Relaxed structures: PtFe

Biaxial strain was applied to PtFe in the (0001) plane. Positive strain is tensile. Indices refer to the conventional cell of the ordered crystal (R-3m). On the cubic axes of the simpler crystal in which Fe and Pt aren't told apart, (0001) is of the type {111}. The atoms and the rest of the lattice relaxed, so that the only stress is the imposed one.

PtFe (R-3m), spin-polarized, not the ground state, unstable to distortion according to a learned potential, relaxed in PBEsol:
{"group": "R-3m", "cell": {"a": 2.684, "c": 25.718}, "sites": [["Fe", "6c", 0, 0, 0.1283], ["Pt", "6c", 0, 0, 0.3804]]}

PtFe (R-3m), -1% biaxial strain in the (0001) plane, spin-polarized, not the ground state, relaxed in PBEsol:
{"group": "R-3m", "cell": {"a": 2.657, "c": 25.862}, "sites": [["Fe", "6c", 0, 0, 0.1285], ["Pt", "6c", 0, 0, 0.3805]]}

PtFe (R-3m), -2% biaxial strain in the (0001) plane, spin-polarized, not the ground state, relaxed in PBEsol:
{"group": "R-3m", "cell": {"a": 2.631, "c": 26.012}, "sites": [["Fe", "6c", 0, 0, 0.1287], ["Pt", "6c", 0, 0, 0.3806]]}

PtFe (R-3m), -3% biaxial strain in the (0001) plane, spin-polarized, not the ground state, relaxed in PBEsol:
{"group": "R-3m", "cell": {"a": 2.604, "c": 26.175}, "sites": [["Fe", "6c", 0, 0, 0.1291], ["Pt", "6c", 0, 0, 0.3808]]}

PtFe (R-3m), -3% biaxial strain in the (0001) plane, other dimensions held, spin-polarized, not the ground state, relaxed in PBEsol:
{"group": "R-3m", "cell": {"a": 2.604, "c": 25.718}, "sites": [["Fe", "6c", 0, 0, 0.1293], ["Pt", "6c", 0, 0, 0.3806]]}
